Relaxed structures: Ni2GeSi

A uniaxial stress strained Ni2GeSi along [001]. Positive strain is tensile. Indices refer to the conventional cell of the ordered crystal (Pmm2). On the tetragonal axes of the simpler crystal in which Si and Ge aren't told apart, [001] is of the type <001>. The atoms and the rest of the lattice relaxed, so that the only stress is the imposed one.

Ni2GeSi (Pmm2), +0.8% uniaxial strain along [001], relaxed in PBEsol (VASP):
{"group": "P4mm", "cell": {"a": 3.179, "c": 4.792}, "sites": [["Ge", "1a", 0, 0, 0.1602], ["Ni", "1a", 0, 0, 0.6598], ["Ni", "1b", 0.5, 0.5, 0.3472], ["Si", "1b", 0.5, 0.5, 0.8328]]}

Ni2GeSi (Pmm2), +1.6% uniaxial strain along [001], relaxed in PBEsol (VASP):
{"group": "P4mm", "cell": {"a": 3.172, "c": 4.83}, "sites": [["Ge", "1a", 0, 0, 0.1605], ["Ni", "1a", 0, 0, 0.6604], ["Ni", "1b", 0.5, 0.5, 0.3471], ["Si", "1b", 0.5, 0.5, 0.832]]}

Ni2GeSi (Pmm2), +2.4% uniaxial strain along [001], relaxed in PBEsol (VASP):
{"group": "P4mm", "cell": {"a": 3.164, "c": 4.868}, "sites": [["Ge", "1a", 0, 0, 0.1606], ["Ni", "1a", 0, 0, 0.661], ["Ni", "1b", 0.5, 0.5, 0.3471], ["Si", "1b", 0.5, 0.5, 0.8312]]}

Ni2GeSi (Pmm2), +2.4% uniaxial strain along [001], other dimensions held, relaxed in PBEsol (VASP):
{"group": "Pmm2", "cell": {"a": 3.158, "b": 3.216, "c": 4.868}, "sites": [["Ge", "1a", 0, 0, 0.8388], ["Ni", "1a", 0, 0, 0.3386], ["Ni", "1d", 0.5, 0.5, 0.6535], ["Si", "1d", 0.5, 0.5, 0.1691]]}
